Relaxed structures: NbSeTe

One point defect at a time was put into NbSeTe: Se-on-Te antisite; Nb vacancy (next to 6 Te); O interstitial. The perfect cell has 24 atoms. Its lattice was held, and the atoms relaxed.

A neutral Se-on-Te antisite in NbSeTe (P-6m2), 24-atom cell, relaxed in PBE+D3(BJ) (VASP):
{"group": "P3m1", "cell": {"a": 6.992, "c": 13.144}, "sites": [["Nb", "1a", 0, 0, 0.9991], ["Nb", "1c", "2/3", "1/3", 0.5016], ["Nb", "3d", 0.0036, 0.5018, 0.9995], ["Nb", "3d", 0.1647, 0.3293, 0.503], ["Se", "1a", 0, 0, 0.6277], ["Se", "1c", "2/3", "1/3", 0.124], ["Se", "1c", "2/3", "1/3", 0.875], ["Se", "3d", 0.1663, 0.3327, 0.8731], ["Se", "3d", 0.1664, 0.3328, 0.1254], ["Te", "1a", 0, 0, 0.3543], ["Te", "3d", 0.0009, 0.5004, 0.648], ["Te", "3d", 0.5, 0.0001, 0.3571]]}

A neutral Nb vacancy (next to 6 Te) in NbSeTe (P-6m2), 24-atom cell, relaxed in PBE+D3(BJ) (VASP):
{"group": "P-6m2", "cell": {"a": 6.992, "c": 13.144}, "sites": [["Nb", "1c", "1/3", "2/3", 0], ["Nb", "3j", 0.3432, 0.1716, 0], ["Nb", "3k", 0.5062, 0.0125, 0.5], ["Se", "2g", 0, 0, 0.1216], ["Se", "6n", 0.0021, 0.5011, 0.127], ["Te", "2h", "1/3", "2/3", 0.3604], ["Te", "6n", 0.3293, 0.1647, 0.3541]]}

A neutral O interstitial in NbSeTe (P-6m2), 24-atom cell, relaxed in PBE+D3(BJ) (VASP):
{"group": "P3m1", "cell": {"a": 6.992, "c": 13.144}, "sites": [["Nb", "1b", "1/3", "2/3", 0.4896], ["Nb", "1c", "2/3", "1/3", 0.9896], ["Nb", "3d", 0.1656, 0.3312, 0.9896], ["Nb", "3d", 0.3359, 0.1679, 0.4896], ["O", "1a", 0, 0, 0.4897], ["Se", "1b", "1/3", "2/3", 0.1142], ["Se", "1b", "1/3", "2/3", 0.865], ["Se", "3d", 0.3332, 0.1666, 0.8638], ["Se", "3d", 0.3332, 0.1666, 0.1154], ["Te", "1c", "2/3", "1/3", 0.3446], ["Te", "1c", "2/3", "1/3", 0.6346], ["Te", "3d", 0.1713, 0.3426, 0.3356], ["Te", "3d", 0.1713, 0.3426, 0.6436]]}
